Crystal record: SrLaFeO4 (Cmcm)

The starting structure is Materials Project mp-1218176.

Method
VASP relaxed the atoms and the lattice in PBE+U, with PBE PAW potentials (O, Fe_pv, Sr_sv, La), a 520 eV cutoff, Gaussian smearing of 0.05 eV, U = 5.3 eV on Fe d and 5×5×4 k-points along the computed cell's own vectors. r2SCAN was run once at that geometry, with no U, from the same starting spins. The spins are collinear and spin–orbit coupling is left out, so no moment has an orbital part. An atom's moment is the part within a sphere round it, so the atoms' moments needn't add up to the cell's. In a test, such moments on V to Ni lay typically 0.2 to 0.4 μB from measured ordered moments. In a test, a search of spin orders like the one below ended with antiparallel spins for three in four known antiferromagnets, and with parallel ones for seven in eight ferromagnets.

Computing times, on virtual CPUs of a shared server
Method | k-points | Work | Runs | Total CPU time
PBE+U (VASP) | 5×5×4 | 1 cell of 14 atoms, relaxed | 7 | 3.5 h
r2SCAN (VASP) | 5×5×4 | 1 cell of 14 atoms, fixed geometry | 1 | 34 min
A total includes any relaxation, mostly from another method's geometry, and further runs for band edges, spin states, other properties or references, whose cells and meshes can differ.

A machine-learned potential finds that the relaxed structure, once disturbed, distorts and gains about 6 meV per atom or more. The PBE+U formation energy is against the pure elements, each relaxed by the same method but with no U on Fe. It includes the fitted corrections of Wang et al. (2021) that the Materials Project uses: −0.687 eV for each O and −2.256 eV for each Fe. In a test on known compounds, such values lay typically 0.05 eV per atom from measured enthalpies, and over 0.18 in one case of ten. It doesn't show whether the crystal is stable against other compounds.

Structure
The crystal is orthorhombic (Cmcm). Its 14-atom cell in extended XYZ format, in Å:
14
Lattice="2.766 -6.356 0 2.766 6.356 0 0 0 5.5364" pbc="T T T"
O 2.766 -5.43 4.152
O 2.766 1.088 1.384
O 2.766 5.43 1.384
O 2.766 -1.088 4.152
O 1.383 3.178 2.768
O 1.383 -3.178 0
O 1.383 3.178 0
O 1.383 -3.178 2.768
Fe 2.766 3.112 1.384
Fe 2.766 -3.112 4.152
Sr 2.766 -1.344 1.384
Sr 2.766 1.344 4.152
La 2.766 4.955 4.152
La 2.766 -4.955 1.384

Spin moments in μB, in the same order of atoms:
PBE+U: −0.05 0.11 0.05 −0.11 0.00 0.00 0.00 0.00 4.18 −4.18 0.01 −0.01 −0.01 0.01
r2SCAN: −0.06 0.14 0.06 −0.14 0.00 0.00 0.00 0.00 3.97 −3.97 0.01 −0.01 −0.01 0.01

Results
Net spin moment of the 14-atom cell: PBE+U gives 0.00 μB, r2SCAN gives 0.00 μB
Formation energy: PBE+U gives −2.931 eV/atom
Volume: PBE+U gives 13.90 Å³ per atom

In PBE+U the state given has antiparallel spins that cancel, and a gap at the computed k-points. Its spins started with sizes of 5 μB on Fe. The crystal was first relaxed from a start with parallel spins, and two other patterns of signs were then tried at that geometry. The lower lay 188 meV per atom of Fe below the first state, so it was relaxed in its turn and is the one given. The first had parallel spins, with a net moment of 10.00 μB for this cell. An order that wasn't tried may lie lower. The relaxation kept the symmetry of the atoms and their starting spins. Any distortions of under 0.02 Å were then averaged out.